Relaxed structures: Ti6GaBSb

One point defect at a time was put into Ti6GaBSb: Ti vacancy (14-fold site); H interstitial. The perfect cell has 27 atoms. Its lattice was held, and the atoms relaxed.

A neutral Ti vacancy (14-fold site) in Ti6GaBSb (P-6), 27-atom cell, relaxed in PBE (VASP):
26
Lattice="7.0026 0 3.4117 -3.5013 6.0644 3.4117 -3.5013 -6.0644 3.4117" pbc="T T T"
Ti -0.816 -1.384 1.741
Ti -0.7 1.368 1.693
Ti -2.211 -3.654 3.355
Ti 1.375 -2.274 3.437
Ti -2.641 -0.063 3.412
Ti 4.412 -0.051 3.427
Ti -2.114 3.859 3.43
B -0.067 0.008 3.475
Ti 1.316 2.351 3.465
Sb -0.088 -4.151 5.11
Ga -3.52 -2.026 5.146
Ga 3.494 -1.992 5.07
Ti -0.824 -1.402 5.101
Ti -0.77 1.426 5.118
Sb -3.489 2.02 5.124
Sb 3.553 2.013 5.126
Ga -0.006 4.058 5.135
Ti 1.584 -0.02 5.152
Ti 1.384 -2.315 6.791
Ti -2.641 -0.069 6.812
B -0.037 -0.003 6.815
Ti 1.309 2.351 6.818
Ti -0.825 -1.39 8.517
Ti 1.574 -0.022 8.491
Ti -0.789 1.42 8.529
B -0.066 -0.022 10.178

A neutral H interstitial in Ti6GaBSb (P-6), 27-atom cell, relaxed in PBE (VASP):
28
Lattice="7.0026 0 3.4117 -3.5013 6.0644 3.4117 -3.5013 -6.0644 3.4117" pbc="T T T"
Ti -0.807 -1.373 1.723
Ti 1.628 -0.034 1.7
Ti -0.745 1.399 1.718
Ti -2.201 -3.704 3.422
Ti 1.415 -2.303 3.396
H -1.721 -1.778 3.422
Ti -2.684 -0.082 3.42
Ti 4.365 -0.055 3.412
B 0.072 0.035 3.417
Ti 1.325 2.324 3.422
Ti -2.128 3.769 3.437
B -3.482 6.055 3.419
Sb 0.029 -4.044 5.125
Ga 3.496 -2.033 5.051
Ti -0.801 -1.372 5.118
Ti 1.632 -0.043 5.126
Ti -0.748 1.397 5.116
Sb -3.487 2.006 5.124
Sb 3.531 2.013 5.12
Ga 0.028 4.037 5.11
Ga -3.514 -2.031 5.209
Ti 1.427 -2.298 6.83
Ti -2.631 -0.047 6.831
B 0.027 -0.004 6.827
Ti 1.318 2.329 6.82
Ti -0.799 -1.374 8.53
Ti 1.621 -0.041 8.544
Ti -0.742 1.398 8.536
